Cubic K2ZrTaS6 from first principles

K2ZrTaS6 was built from K2ZrTaO6 (Fm-3m) by replacing O by S.

The geometry is from r2SCAN (our DFT code, 500 eV cutoff) under symmetry constraints. Values from the hybrid HSE06 (our DFT code), PBEsol (our DFT code) and the machine-learned potential MACE-MPA-0 follow a separate relaxation.

Computing times, on virtual CPUs of a shared AMD EPYC server
Method | k-points | One run
r2SCAN (our DFT code) | 6×6×6 | 30 s on 1 CPU
r2SCAN (GPAW) | 6×6×6 | not given
PBEsol (our DFT code) | 6×6×6 | 18 s on 1 CPU
rSCAN (GPAW) | 6×6×6 | not given
HSE06 (our DFT code) | 6×6×6 | 37 s on 6 CPUs
MACE-MPA-0 | n/a | under 1 s on 1 CPU
One run is the wall time to compute the 10-atom cell from scratch, at fixed geometry with those k-points, plus any analysis of its bands, orbitals and charges, which differs between methods.

A machine-learned potential finds that this structure, once disturbed, distorts and gains at least 11 meV per atom. The formation energy's elemental references include the S8 molecule. HSE06 tends to make a metal's bands too wide and its moments too large, so a GGA is often nearer to measurement. The density of states is a broadened average over interpolated bands, and can be 20% or more from the value at the Fermi level itself.

Cubic, Fm-3m (No. 225), with a = 9.874 Å
S 24e (0, 0, 0.255)
K 8c (1/4, 1/4, 1/4)
Zr 4a (0, 0, 0)
Ta 4b (0, 0, 1/2)

Property | r2SCAN | HSE06 | PBEsol | MACE-MPA-0
Formation energy (eV/atom) | −1.342 | −1.193 | −1.163 | −1.099
Volume per atom (Å³) | 24.07 | 23.90 | 23.51 | 24.73
Bulk modulus (GPa) | 77 | 79 | 77 | 57
Density of states at E_F (states/eV per atom) | 0.36 | 0.32 | 0.37 | n/a
Shear modulus (GPa) | 40 | 41 | 38 | 24
Debye temperature from elasticity (K) | 377 | 379 | 365 | 294
Highest phonon at Γ (cm⁻¹) | n/a | 474 | n/a | 419

It has no band gap in r2SCAN, and the states at the Fermi level are mainly S p. It has none in HSE06 either.

At 0 K, PBEsol finds it unstable, with imaginary vibration at the zone centre (down to 74i cm⁻¹).